Triclinic Sn3GeS8 from first principles

This crystal was built from SiS2 (Pna21) by replacing Si by Sn, then replacing 25% of the Sn by Ge in an ordered pattern.

The geometry is from r2SCAN (our DFT code, 500 eV cutoff). Single-point runs followed with the hybrid HSE06 (VASP). Values from PBEsol (our DFT code) follow a separate relaxation.

Computing times, on virtual CPUs of a shared AMD EPYC server
Method | k-points | One run
r2SCAN (our DFT code) | 4×3×4 | 94 s on 1 CPU
PBEsol (our DFT code) | 4×3×4 | 54 s on 1 CPU
HSE06 (VASP) | 3×2×3 | not given
DD-PBE0 (our DFT code) | 3×2×3 | 85 s on 1 CPU
One run is the wall time to compute the 12-atom cell from scratch, at fixed geometry with those k-points, plus any analysis of its bands, orbitals and charges, which differs between methods. One run of DD-PBE0 (our DFT code) leaves out the run for its permittivity.

The formation energy's elemental references include the S8 molecule.

Property | Method and value
Band gap (eV) | r2SCAN gives 2.32, HSE06 gives 3.00, PBEsol gives 1.74
Formation energy (eV/atom) | r2SCAN gives −0.418, PBEsol gives −0.318
Volume per atom (Å³) | r2SCAN gives 27.34, PBEsol gives 26.24
Mean static permittivity | r2SCAN gives 8.7, PBEsol gives 10.3
Bulk modulus (GPa) | PBEsol gives 15
Harmonic-mean electron mass (m_e) | r2SCAN gives 0.393, PBEsol gives 0.305

In r2SCAN the gap is direct; the valence edge is mainly S p; the conduction edge is mainly S p and Sn s. Local-orbital PBEsol+D3(BJ) in the program SIESTA disagrees on the volume per atom, giving 23.58 Å³.

At 0 K, r2SCAN finds no imaginary vibration at the zone centre.

Triclinic, P1 (No. 1), with a = 6.227 Å, b = 6.371 Å, c = 8.271 Å, α = 89.8°, β = 89.8°, γ = 89.7°
Ge (0.002, 0.922, 0.123)
Sn (0.502, 0.078, 0.887), (0.496, 0.579, 0.624), (0.998, 0.420, 0.366)
S (0.644, 0.942, 0.137), (0.112, 0.055, 0.889), (0.110, 0.541, 0.627), (0.610, 0.434, 0.370), (0.617, 0.938, 0.630), (0.133, 0.062, 0.347), (0.126, 0.593, 0.124), (0.624, 0.436, 0.875)

Sn has 4 S at 2.40 to 2.44 Å; Ge has 4 S at 2.22 to 2.24 Å.